Relaxed structures: Ti2CN

The amount of O in Ti2CN was varied, by putting it in place of one N atom in cells of 28 and 16 atoms. In each cell the atoms and the lattice relaxed.

O substituting for N in Ti2CN (R-3m), 14.3% O, relaxed in PBE (VASP):
{"group": "R-3", "cell": {"a": 8.023, "c": 14.932}, "sites": [["C", "3b", 0, 0, 0.5], ["C", "18f", 0.0476, 0.8098, 0.1664], ["N", "18f", 0.0483, 0.8088, 0.6665], ["O", "3a", 0, 0, 0], ["Ti", "6c", 0, 0, 0.2496], ["Ti", "18f", 0.0459, 0.8082, 0.4171], ["Ti", "18f", 0.0468, 0.8034, 0.9135]]}

O substituting for N in Ti2CN (R-3m), 25% O, relaxed in PBE (VASP):
{"group": "R-3m", "cell": {"a": 6.066, "c": 14.952}, "sites": [["C", "3b", 0, 0, 0.5], ["C", "9d", 0, 0.5, 0.5], ["N", "9e", 0, 0.5, 0], ["O", "3a", 0, 0, 0], ["Ti", "6c", 0, 0, 0.2494], ["Ti", "18h", 0.0065, 0.5032, 0.2472]]}
